Ba3V2O6 (I4/mmm)

Ba3V2O6 was derived from Ba3Ni2O6 (I4/mmm) by replacing Ni by V.

r2SCAN: meta-GGA DFT (VASP), gave the structure
PBEsol: plane-wave DFT (Quantum ESPRESSO), relaxed for itself
MACE-MPA-0: machine-learned potential, relaxed for itself
OFR2: meta-GGA DFT (VASP), at the r2SCAN geometry

Computing times, on virtual CPUs of a shared Intel Xeon server
Method | k-points | One run
r2SCAN (VASP) | 8×8×8 | not given
PBEsol (Quantum ESPRESSO) | 8×8×8 | 2.2 min on 16 CPUs
OFR2 (VASP) | 8×8×8 | not given
HSE06 (VASP) | 5×5×5 | not given
MACE-MPA-0 | n/a | under 1 s on 1 CPU
PBEsol+DMFT (w2dynamics) | 10×10×10 | not given
One run is the wall time to compute the 11-atom cell from scratch, at fixed geometry with those k-points, plus any analysis of its bands, orbitals and charges, which differs between methods. DMFT's k-points and times are for primitive cells, which can have fewer atoms, and one run covers its bands and all the iterations of its loop.

r2SCAN tends to overstate a metal's moments. r2SCAN often misses the gap of magnetic compounds like this one. OFR2 is an orbital-free form of r2SCAN, made for metals, which takes the density's Laplacian in place of the kinetic energy density. The density of states is a broadened average over interpolated bands, and can be 20% or more from the value at the Fermi level itself. The spins were started parallel, and another order may lie lower.

The crystal is tetragonal, I4/mmm (No. 139), with a = 3.953 Å, c = 21.571 Å. Its sites are O 4e (0, 0, 0.3102), 8g (0, 1/2, 0.0898); V 4e (0, 0, 0.4001); Ba 2a (0, 0, 0), 4e (0, 0, 0.1834).

Property | Method and value
Formation energy (eV/atom) | r2SCAN gives −2.845, PBEsol gives −2.607
Spin moment per atom (μB) | r2SCAN gives 0.33, PBEsol gives 0.29, OFR2 gives 0.30
Volume per atom (Å³) | r2SCAN gives 15.32, PBEsol gives 14.91, MACE-MPA-0 gives 16.42
Bulk modulus (GPa) | MACE-MPA-0 gives 78
Density of states within 0.4 eV of E_F (states/eV per atom) | r2SCAN gives 0.40, PBEsol gives 0.46, OFR2 gives 0.45

It has no band gap in r2SCAN, and the states at the Fermi level are mainly V d. Dynamical mean-field theory (PBEsol+DMFT in w2dynamics; U = 5.8 eV and J = 0.64 eV on V d; a static U of 8 eV on O p) describes the paramagnet at 600 K. Such results depend on U and J, and some true Mott insulators stay metals. The paramagnet is a bad metal, in which d electrons of V scatter too strongly to form quasiparticles, so it has no mass enhancement. It has unscreened d moments of up to 1.8 μB.

At 0 K, MACE-MPA-0 finds it unstable, with imaginary vibration in a supercell of 44 atoms (down to 245i cm⁻¹).